Computed properties of NbNi9In2 (P4/mmm)

This crystal was built from NbNi9Al2 (P4/mmm) by replacing Al by In.

Method
The geometry is from PBEsol (VASP, 450 eV cutoff) under symmetry constraints. Values from the machine-learned potential PET-OMat-S follow a separate relaxation.

Computing times, on virtual CPUs of a shared server
Method | k-points | One run
PBEsol (VASP) | 9×9×3 | 3.1 min on 1 CPU
rSCAN (VASP) | 9×9×3 | 4.5 min on 4 CPUs
PET-OMat-S | n/a | under 1 s on 1 CPU
One run is the wall time to compute the 12-atom cell from scratch, at fixed geometry with those k-points, plus any analysis of its bands, orbitals and charges, which differs between methods.

The density of states is a broadened average over interpolated bands, and can be 20% or more from the value at the Fermi level itself. The orbitals' densities at the program's own Fermi level add up to more than the PBEsol density of states. Two such values in three are over 10% too low, and some by half. The properties listed below are for a state with no moment on Ni.

Structure
{"space_group": "P4/mmm (No. 123)", "abc_angstrom": [3.66, 3.66, 10.972], "angles": [90, 90, 90], "sites": [["In", "2g", 0, 0, 0.3323], ["Ni", "1c", 0.5, 0.5, 0], ["Ni", "2h", 0.5, 0.5, 0.3309], ["Ni", "4i", 0, 0.5, 0.1592], ["Ni", "2e", 0, 0.5, 0.5], ["Nb", "1a", 0, 0, 0]]}

Properties
Property | PBEsol | PET-OMat-S
Formation energy (eV/atom) | −0.200 | −0.157
Volume per atom (Å³) | 12.25 | 12.76
Bulk modulus (GPa) | n/a | 171
Density of states within 0.4 eV of E_F (states/eV per atom) | 0.57 | n/a

It has no band gap in PBEsol, and the states at the Fermi level are mainly Ni d.

Stability
At 0 K, PET-OMat-S finds no imaginary vibration in a supercell of 48 atoms.